Relaxed structures: Sc4In3N7

In Sc4In3N7, every In atom was replaced by Al or Ga. Each began in the structure of Sc4In3N7, and the atoms and the lattice relaxed within its symmetry.

Sc4In3N7 (R3m), relaxed in r2SCAN (our DFT code):
{"group": "R3m", "cell": {"a": 3.24, "c": 55.004}, "sites": [["In", "3a", 0, 0, 0.1435], ["In", "3a", 0, 0, 0.4275], ["In", "3a", 0, 0, 0.572], ["N", "3a", 0, 0, 0.0693], ["N", "3a", 0, 0, 0.2138], ["N", "3a", 0, 0, 0.3565], ["N", "3a", 0, 0, 0.5017], ["N", "3a", 0, 0, 0.643], ["N", "3a", 0, 0, 0.7855], ["N", "3a", 0, 0, 0.9302], ["Sc", "3a", 0, 0, 0.2861], ["Sc", "3a", 0, 0, 0.7134], ["Sc", "3a", 0, 0, 0.8578], ["Sc", "3a", 0, 0, 0.9997]]}

Sc4In3N7 (R3m), relaxed in PBEsol (our DFT code):
{"group": "R3m", "cell": {"a": 3.227, "c": 54.689}, "sites": [["In", "3a", 0, 0, 0.4279], ["In", "3a", 0, 0, 0.5727], ["In", "3a", 0, 0, 0.8563], ["N", "3a", 0, 0, 0.0696], ["N", "3a", 0, 0, 0.2145], ["N", "3a", 0, 0, 0.357], ["N", "3a", 0, 0, 0.498], ["N", "3a", 0, 0, 0.6436], ["N", "3a", 0, 0, 0.7863], ["N", "3a", 0, 0, 0.931], ["Sc", "3a", 0, 0, 0.0003], ["Sc", "3a", 0, 0, 0.1421], ["Sc", "3a", 0, 0, 0.2868], ["Sc", "3a", 0, 0, 0.7138]]}

Sc4In3N7 (R3m), relaxed in BEEF-vdW (VASP):
{"group": "R3m", "cell": {"a": 3.269, "c": 55.529}, "sites": [["In", "3a", 0, 0, 0.1436], ["In", "3a", 0, 0, 0.4272], ["In", "3a", 0, 0, 0.5722], ["N", "3a", 0, 0, 0.0688], ["N", "3a", 0, 0, 0.2137], ["N", "3a", 0, 0, 0.3563], ["N", "3a", 0, 0, 0.5021], ["N", "3a", 0, 0, 0.6431], ["N", "3a", 0, 0, 0.7854], ["N", "3a", 0, 0, 0.9306], ["Sc", "3a", 0, 0, 0.2863], ["Sc", "3a", 0, 0, 0.7131], ["Sc", "3a", 0, 0, 0.8579], ["Sc", "3a", 0, 0, 0.9997]]}

Sc4In3N7 (R3m), relaxed in r2SCAN+rVV10 (our DFT code):
{"group": "R3m", "cell": {"a": 3.233, "c": 54.87}, "sites": [["In", "3a", 0, 0, 0.1435], ["In", "3a", 0, 0, 0.4275], ["In", "3a", 0, 0, 0.572], ["N", "3a", 0, 0, 0.0694], ["N", "3a", 0, 0, 0.2138], ["N", "3a", 0, 0, 0.3565], ["N", "3a", 0, 0, 0.5017], ["N", "3a", 0, 0, 0.643], ["N", "3a", 0, 0, 0.7855], ["N", "3a", 0, 0, 0.9301], ["Sc", "3a", 0, 0, 0.2861], ["Sc", "3a", 0, 0, 0.7134], ["Sc", "3a", 0, 0, 0.8577], ["Sc", "3a", 0, 0, 0.9998]]}

Sc4In3N7 (R3m), relaxed in HSE12s (our DFT code):
{"group": "R3m", "cell": {"a": 3.221, "c": 54.733}, "sites": [["In", "3a", 0, 0, 0.1435], ["In", "3a", 0, 0, 0.4276], ["In", "3a", 0, 0, 0.5719], ["N", "3a", 0, 0, 0.0696], ["N", "3a", 0, 0, 0.2138], ["N", "3a", 0, 0, 0.3566], ["N", "3a", 0, 0, 0.5016], ["N", "3a", 0, 0, 0.6429], ["N", "3a", 0, 0, 0.7856], ["N", "3a", 0, 0, 0.93], ["Sc", "3a", 0, 0, 0.286], ["Sc", "3a", 0, 0, 0.7135], ["Sc", "3a", 0, 0, 0.8577], ["Sc", "3a", 0, 0, 0.9998]]}

Sc4In3N7 (R3m), relaxed in HSE06 (our DFT code):
{"group": "R3m", "cell": {"a": 3.23, "c": 54.867}, "sites": [["In", "3a", 0, 0, 0.1435], ["In", "3a", 0, 0, 0.4275], ["In", "3a", 0, 0, 0.5719], ["N", "3a", 0, 0, 0.0694], ["N", "3a", 0, 0, 0.2138], ["N", "3a", 0, 0, 0.3566], ["N", "3a", 0, 0, 0.5017], ["N", "3a", 0, 0, 0.643], ["N", "3a", 0, 0, 0.7855], ["N", "3a", 0, 0, 0.9301], ["Sc", "3a", 0, 0, 0.2861], ["Sc", "3a", 0, 0, 0.7134], ["Sc", "3a", 0, 0, 0.8577], ["Sc", "3a", 0, 0, 0.9998]]}

Sc4Al3N7 (R3m), relaxed in BEEF-vdW (VASP):
{"group": "R3m", "cell": {"a": 3.073, "c": 52.51}, "sites": [["Al", "3a", 0, 0, 0.1423], ["Al", "3a", 0, 0, 0.4312], ["Al", "3a", 0, 0, 0.5695], ["N", "3a", 0, 0, 0.0764], ["N", "3a", 0, 0, 0.2146], ["N", "3a", 0, 0, 0.359], ["N", "3a", 0, 0, 0.4971], ["N", "3a", 0, 0, 0.6418], ["N", "3a", 0, 0, 0.7867], ["N", "3a", 0, 0, 0.9244], ["Sc", "3a", 0, 0, 0.0004], ["Sc", "3a", 0, 0, 0.2831], ["Sc", "3a", 0, 0, 0.7176], ["Sc", "3a", 0, 0, 0.8559]]}

Sc4Al3N7 (R3m), relaxed in r2SCAN+rVV10 (our DFT code):
{"group": "R3m", "cell": {"a": 3.049, "c": 52.128}, "sites": [["Al", "3a", 0, 0, 0.1423], ["Al", "3a", 0, 0, 0.4312], ["Al", "3a", 0, 0, 0.5695], ["N", "3a", 0, 0, 0.0764], ["N", "3a", 0, 0, 0.2145], ["N", "3a", 0, 0, 0.359], ["N", "3a", 0, 0, 0.4971], ["N", "3a", 0, 0, 0.6418], ["N", "3a", 0, 0, 0.7867], ["N", "3a", 0, 0, 0.9244], ["Sc", "3a", 0, 0, 0.0004], ["Sc", "3a", 0, 0, 0.2831], ["Sc", "3a", 0, 0, 0.7177], ["Sc", "3a", 0, 0, 0.8559]]}

Sc4Al3N7 (R3m), relaxed in HSE12s (our DFT code):
{"group": "R3m", "cell": {"a": 3.04, "c": 51.926}, "sites": [["Al", "3a", 0, 0, 0.4305], ["Al", "3a", 0, 0, 0.5687], ["Al", "3a", 0, 0, 0.8578], ["N", "3a", 0, 0, 0.0755], ["N", "3a", 0, 0, 0.2132], ["N", "3a", 0, 0, 0.3582], ["N", "3a", 0, 0, 0.5028], ["N", "3a", 0, 0, 0.6409], ["N", "3a", 0, 0, 0.7856], ["N", "3a", 0, 0, 0.9236], ["Sc", "3a", 0, 0, 0.1442], ["Sc", "3a", 0, 0, 0.2822], ["Sc", "3a", 0, 0, 0.7169], ["Sc", "3a", 0, 0, 0.9996]]}

Sc4Ga3N7 (R3m), unstable to distortion according to a learned potential, relaxed in PBEsol (our DFT code):
{"group": "R3m", "cell": {"a": 3.105, "c": 52.322}, "sites": [["Ga", "3a", 0, 0, 0.4298], ["Ga", "3a", 0, 0, 0.57], ["Ga", "3a", 0, 0, 0.8571], ["N", "3a", 0, 0, 0.0739], ["N", "3a", 0, 0, 0.2135], ["N", "3a", 0, 0, 0.358], ["N", "3a", 0, 0, 0.5012], ["N", "3a", 0, 0, 0.6417], ["N", "3a", 0, 0, 0.7858], ["N", "3a", 0, 0, 0.9258], ["Sc", "3a", 0, 0, 0.1435], ["Sc", "3a", 0, 0, 0.2835], ["Sc", "3a", 0, 0, 0.7163], ["Sc", "3a", 0, 0, 0.9999]]}

Sc4Ga3N7 (R3m), unstable to distortion according to a learned potential, relaxed in r2SCAN+rVV10 (our DFT code):
{"group": "R3m", "cell": {"a": 3.108, "c": 52.478}, "sites": [["Ga", "3a", 0, 0, 0.43], ["Ga", "3a", 0, 0, 0.5698], ["Ga", "3a", 0, 0, 0.8572], ["N", "3a", 0, 0, 0.0742], ["N", "3a", 0, 0, 0.2135], ["N", "3a", 0, 0, 0.3581], ["N", "3a", 0, 0, 0.5015], ["N", "3a", 0, 0, 0.6416], ["N", "3a", 0, 0, 0.7858], ["N", "3a", 0, 0, 0.9255], ["Sc", "3a", 0, 0, 0.1436], ["Sc", "3a", 0, 0, 0.2833], ["Sc", "3a", 0, 0, 0.7164], ["Sc", "3a", 0, 0, 0.9998]]}

Sc4Ga3N7 (R3m), unstable to distortion according to a learned potential, relaxed in HSE12s (our DFT code):
{"group": "R3m", "cell": {"a": 3.097, "c": 52.367}, "sites": [["Ga", "3a", 0, 0, 0.43], ["Ga", "3a", 0, 0, 0.5697], ["Ga", "3a", 0, 0, 0.8573], ["N", "3a", 0, 0, 0.0742], ["N", "3a", 0, 0, 0.2135], ["N", "3a", 0, 0, 0.3581], ["N", "3a", 0, 0, 0.5015], ["N", "3a", 0, 0, 0.6415], ["N", "3a", 0, 0, 0.7858], ["N", "3a", 0, 0, 0.9254], ["Sc", "3a", 0, 0, 0.1437], ["Sc", "3a", 0, 0, 0.2832], ["Sc", "3a", 0, 0, 0.7164], ["Sc", "3a", 0, 0, 0.9998]]}

Sc4Ga3N7 (R3m), unstable to distortion according to a learned potential, relaxed in HSE06 (our DFT code):
{"group": "R3m", "cell": {"a": 3.107, "c": 52.491}, "sites": [["Ga", "3a", 0, 0, 0.1428], ["Ga", "3a", 0, 0, 0.4302], ["Ga", "3a", 0, 0, 0.5701], ["N", "3a", 0, 0, 0.0745], ["N", "3a", 0, 0, 0.2142], ["N", "3a", 0, 0, 0.3584], ["N", "3a", 0, 0, 0.4986], ["N", "3a", 0, 0, 0.642], ["N", "3a", 0, 0, 0.7865], ["N", "3a", 0, 0, 0.9259], ["Sc", "3a", 0, 0, 0.0002], ["Sc", "3a", 0, 0, 0.2836], ["Sc", "3a", 0, 0, 0.7167], ["Sc", "3a", 0, 0, 0.8564]]}

Sc4Ga3N7 (R3m), held on the lattice of Sc4In3N7, relaxed in r2SCAN (our DFT code):
{"group": "R3m", "cell": {"a": 3.24, "c": 55.005}, "sites": [["Ga", "3a", 0, 0, 0.1429], ["Ga", "3a", 0, 0, 0.4299], ["Ga", "3a", 0, 0, 0.5702], ["N", "3a", 0, 0, 0.074], ["N", "3a", 0, 0, 0.2142], ["N", "3a", 0, 0, 0.3582], ["N", "3a", 0, 0, 0.4989], ["N", "3a", 0, 0, 0.642], ["N", "3a", 0, 0, 0.7864], ["N", "3a", 0, 0, 0.9263], ["Sc", "3a", 0, 0, 0.0001], ["Sc", "3a", 0, 0, 0.2838], ["Sc", "3a", 0, 0, 0.7163], ["Sc", "3a", 0, 0, 0.8566]]}

Sc4Ga3N7 (R3m), held on the lattice of Sc4In3N7, relaxed in PBEsol (our DFT code):
{"group": "R3m", "cell": {"a": 3.227, "c": 54.689}, "sites": [["Ga", "3a", 0, 0, 0.143], ["Ga", "3a", 0, 0, 0.4297], ["Ga", "3a", 0, 0, 0.5703], ["N", "3a", 0, 0, 0.0737], ["N", "3a", 0, 0, 0.2142], ["N", "3a", 0, 0, 0.3581], ["N", "3a", 0, 0, 0.4992], ["N", "3a", 0, 0, 0.6421], ["N", "3a", 0, 0, 0.7864], ["N", "3a", 0, 0, 0.9265], ["Sc", "3a", 0, 0, 0], ["Sc", "3a", 0, 0, 0.2839], ["Sc", "3a", 0, 0, 0.7162], ["Sc", "3a", 0, 0, 0.8567]]}

Sc4Ga3N7 (R3m), held on the lattice of Sc4In3N7, relaxed in r2SCAN+rVV10 (our DFT code):
{"group": "R3m", "cell": {"a": 3.233, "c": 54.87}, "sites": [["Ga", "3a", 0, 0, 0.4298], ["Ga", "3a", 0, 0, 0.5701], ["Ga", "3a", 0, 0, 0.8571], ["N", "3a", 0, 0, 0.0737], ["N", "3a", 0, 0, 0.2135], ["N", "3a", 0, 0, 0.358], ["N", "3a", 0, 0, 0.5011], ["N", "3a", 0, 0, 0.6418], ["N", "3a", 0, 0, 0.7858], ["N", "3a", 0, 0, 0.926], ["Sc", "3a", 0, 0, 0.1435], ["Sc", "3a", 0, 0, 0.2836], ["Sc", "3a", 0, 0, 0.7162], ["Sc", "3a", 0, 0, 0.9999]]}

Sc4Ga3N7 (R3m), held on the lattice of Sc4In3N7, relaxed in HSE12s (our DFT code):
{"group": "R3m", "cell": {"a": 3.221, "c": 54.732}, "sites": [["Ga", "3a", 0, 0, 0.1428], ["Ga", "3a", 0, 0, 0.4301], ["Ga", "3a", 0, 0, 0.5702], ["N", "3a", 0, 0, 0.0741], ["N", "3a", 0, 0, 0.2142], ["N", "3a", 0, 0, 0.3583], ["N", "3a", 0, 0, 0.4988], ["N", "3a", 0, 0, 0.642], ["N", "3a", 0, 0, 0.7864], ["N", "3a", 0, 0, 0.9262], ["Sc", "3a", 0, 0, 0.0001], ["Sc", "3a", 0, 0, 0.2838], ["Sc", "3a", 0, 0, 0.7165], ["Sc", "3a", 0, 0, 0.8565]]}

Sc4Ga3N7 (R3m), held on the lattice of Sc4In3N7, relaxed in HSE06 (our DFT code):
{"group": "R3m", "cell": {"a": 3.23, "c": 54.866}, "sites": [["Ga", "3a", 0, 0, 0.1429], ["Ga", "3a", 0, 0, 0.43], ["Ga", "3a", 0, 0, 0.5702], ["N", "3a", 0, 0, 0.074], ["N", "3a", 0, 0, 0.2142], ["N", "3a", 0, 0, 0.3582], ["N", "3a", 0, 0, 0.4989], ["N", "3a", 0, 0, 0.642], ["N", "3a", 0, 0, 0.7864], ["N", "3a", 0, 0, 0.9263], ["Sc", "3a", 0, 0, 0.0001], ["Sc", "3a", 0, 0, 0.2839], ["Sc", "3a", 0, 0, 0.7164], ["Sc", "3a", 0, 0, 0.8565]]}
